Relaxed structures: Nb3Sn

One point defect at a time was put into Nb3Sn: Sn-on-Nb antisite; Sn vacancy; Nb-on-Sn antisite. The perfect cell has 32 atoms. Its lattice was held, and the atoms relaxed.

A neutral Nb-on-Sn antisite in Nb3Sn (Pm-3n), 32-atom cell, relaxed in PBEsol:
{"group": "Im-3", "cell": {"a": 10.518}, "sites": [["Nb", "2a", 0, 0, 0], ["Nb", "24g", 0, 0.2485, 0.1228], ["Nb", "24g", 0, 0.2488, 0.3756], ["Sn", "6b", 0, 0, 0.5], ["Sn", "8c", 0.25, 0.25, 0.25]]}
